Monoclinic Pb3Pt2S4Se from first principles

This crystal was built from Pb3Sn2S4Se (R3m; itself made from PbS by substitution) by replacing Sn by Pt.

How was it computed?
We optimised the atoms and lattice with plane-wave PBE in VASP, keeping the symmetry. For comparison we relaxed it with the machine-learned potential MACE-MPA-0.

Computing times, on virtual CPUs of a shared server
Method | k-points | One run
PBE (VASP) | 8×8×2 | 4.4 min on 2 CPUs
r2SCAN (VASP) | 8×8×2 | 17 min on 4 CPUs
HSEsol (VASP) | 5×5×1 | 12 min on 8 CPUs
MACE-MPA-0 | n/a | under 1 s on 1 CPU
One run is the wall time to compute the 10-atom cell from scratch, at fixed geometry with those k-points, plus any analysis of its bands, orbitals and charges, which differs between methods.

The cell's proportions changed by 29% as it relaxed. The relaxed crystal lies within 0.1 Å of the higher symmetry R3m. In a test of crystals so near a higher symmetry, about one in twenty had stopped over 1 meV per atom short of its minimum. The density of states is a broadened average over interpolated bands, and can be 20% or more from the value at the Fermi level itself. The formation energy's elemental references include the S8 molecule.

Where are the atoms?
The crystal is monoclinic (Cm). Its primitive cell in fractional coordinates:
a, b, c = 3.693, 3.693, 19.605 Å; α, β, γ = 95.63°, 95.63°, 60.07°
S 0.3 0.3 0.9008
S 0.889 0.889 0.6631
S 0.0896 0.0896 0.2653
S 0.7129 0.7129 0.1414
Se 0.5095 0.5095 0.5303
Pt 0.2008 0.2008 0.6014
Pt 0.4008 0.4008 0.2022
Pb 0.002 0.002 0.0018
Pb 0.5982 0.5982 0.7995
Pb 0.7972 0.7972 0.3943

What is known of its stability?
At 0 K, MACE-MPA-0 finds it unstable, with imaginary vibration in a supercell of 40 atoms (down to 31i cm⁻¹).

What does the calculation predict?
Property | Method and value
Formation energy (eV/atom) | PBE gives −0.270, MACE-MPA-0 gives −0.256
Volume per atom (Å³) | PBE gives 23.02, MACE-MPA-0 gives 23.54
Density of states at E_F (states/eV per atom) | PBE gives 0.40

It has no band gap in PBE, and the states at the Fermi level are mainly Pt d, Pb p and S p.